Relaxed structures: LaGa2

One point defect at a time was put into strained LaGa2: Ga vacancy; La vacancy; O interstitial. The perfect cell has 24 atoms. Its lattice was held, and the atoms relaxed.

LaGa2 (Cmmm), under -2.4% of biaxial strain in the (11-20) plane, relaxed in PBEsol (VASP):
{"group": "Cmmm", "cell": {"a": 4.321, "b": 7.262, "c": 4.263}, "sites": [["Ga", "4j", 0, 0.3324, 0.5], ["La", "2a", 0, 0, 0]]}

A neutral Ga vacancy in LaGa2 (Cmmm), under -2.4% of biaxial strain in the (11-20) plane, 24-atom cell, relaxed in PBEsol (VASP):
23
Lattice="8.5256 0 0 0 0 -8.6428 4.2628 7.2617 -4.3214" pbc="T T T"
La 4.255 3.64 -10.804
La 8.534 3.64 -10.804
Ga 6.394 6.06 -10.804
Ga 10.657 6.143 -10.804
La 4.291 0.005 -8.638
La 8.498 0.005 -8.638
Ga 2.131 2.408 -8.634
Ga 6.394 2.381 -8.612
Ga 6.394 4.846 -8.647
Ga 10.657 4.844 -8.65
Ga 2.131 1.223 -6.482
La 4.308 3.597 -6.482
La 8.48 3.597 -6.482
Ga 6.394 6.043 -6.482
Ga 10.657 6.029 -6.482
Ga 6.394 2.381 -4.352
La 4.291 0.005 -4.326
La 8.498 0.005 -4.326
Ga 2.131 2.408 -4.33
Ga 6.394 4.846 -4.317
Ga 10.657 4.844 -4.314
Ga 2.131 1.211 -2.161
Ga 6.394 1.234 -2.161

A neutral La vacancy in LaGa2 (Cmmm), under -2.4% of biaxial strain in the (11-20) plane, 24-atom cell, relaxed in PBEsol (VASP):
{"group": "Immm", "cell": {"a": 8.526, "b": 8.643, "c": 14.523}, "sites": [["Ga", "8m", 0.2067, 0, 0.1588], ["Ga", "8m", 0.2436, 0.5, 0.1699], ["Ga", "16o", 0.2369, 0.2478, 0.4159], ["La", "2b", 0, 0.5, 0.5], ["La", "2c", 0, 0, 0.5], ["La", "2d", 0, 0.5, 0], ["La", "8l", 0, 0.2585, 0.252]]}

A neutral O interstitial in LaGa2 (Cmmm), under -2.4% of biaxial strain in the (11-20) plane, 24-atom cell, relaxed in PBEsol (VASP):
{"group": "Imm2", "cell": {"a": 8.526, "b": 8.643, "c": 14.523}, "sites": [["Ga", "4c", 0.2039, 0, 0.0816], ["Ga", "4c", 0.2332, 0, 0.9112], ["Ga", "4c", 0.243, 0, 0.5815], ["Ga", "4c", 0.2486, 0.5, 0.9145], ["Ga", "8e", 0.2291, 0.2546, 0.1656], ["Ga", "8e", 0.2477, 0.251, 0.8319], ["La", "2a", 0, 0, 0.2543], ["La", "2a", 0, 0, 0.7446], ["La", "2b", 0, 0.5, 0.2522], ["La", "2b", 0, 0.5, 0.7383], ["La", "4d", 0, 0.2571, 0.9951], ["La", "4d", 0, 0.2675, 0.5043], ["O", "2b", 0, 0.5, 0.581]]}
